Relaxed structures: BaSn3

The outermost plane of Sn on both faces of a (0001) film of BaSn3 was replaced by Ga, Ge or Pb. The film has 12 atoms in its cell. They relaxed, at the in-plane lattice that an earlier step gave it.

A (0001) film of BaSn3, about 8 Å thick, relaxed in PBEsol (GPAW):
12
Lattice="7.1862 0 0 -3.5931 6.2235 0 0 0 18.3881" pbc="T T F"
Sn 1.52 0.878 6.582
Sn 5.666 0.878 6.582
Ba 0 4.149 6.626
Sn 3.593 4.468 6.582
Sn 0 1.839 9.194
Ba 3.593 2.074 9.194
Sn -2 5.304 9.194
Sn 2 5.304 9.194
Sn 1.52 0.878 11.806
Sn 5.666 0.878 11.806
Ba 0 4.149 11.762
Sn 3.593 4.468 11.806

A (0001) film of BaSn3, about 8 Å thick, with Ga for the outermost Sn, relaxed in PBEsol (GPAW):
12
Lattice="7.1862 0 0 -3.5931 6.2235 0 0 0 18.203" pbc="T T F"
Ba 0 4.149 6.406
Ga 1.359 0.785 6.871
Ga 5.827 0.785 6.871
Ga 3.593 4.654 6.871
Sn 0 1.985 9.102
Ba 3.593 2.074 9.102
Sn -1.874 5.231 9.102
Sn 1.874 5.231 9.102
Ga 1.359 0.785 11.332
Ga 5.827 0.785 11.332
Ga 3.593 4.654 11.332
Ba 0 4.149 11.797

A (0001) film of BaSn3, about 8 Å thick, with Ge for the outermost Sn, relaxed in PBEsol (GPAW):
12
Lattice="7.1862 0 0 -3.5931 6.2235 0 0 0 18.203" pbc="T T F"
Ba 0 4.149 6.523
Ge 1.319 0.761 6.754
Ge 5.867 0.761 6.754
Ge 3.593 4.701 6.754
Sn 0 1.94 9.102
Ba 3.593 2.074 9.102
Sn -1.913 5.253 9.102
Sn 1.913 5.253 9.102
Ge 1.319 0.761 11.449
Ge 5.867 0.761 11.449
Ge 3.593 4.701 11.449
Ba 0 4.149 11.68

A (0001) film of BaSn3, about 8 Å thick, with Pb for the outermost Sn, relaxed in PBEsol (GPAW):
12
Lattice="7.1862 0 0 -3.5931 6.2235 0 0 0 18.203" pbc="T T F"
Pb 1.619 0.935 6.346
Pb 5.567 0.935 6.346
Pb 3.593 4.354 6.346
Ba 0 4.149 6.589
Sn 0 1.756 9.102
Ba 3.593 2.074 9.102
Sn -2.073 5.346 9.102
Sn 2.073 5.346 9.102
Ba 0 4.149 11.614
Pb 1.619 0.935 11.857
Pb 5.567 0.935 11.857
Pb 3.593 4.354 11.857
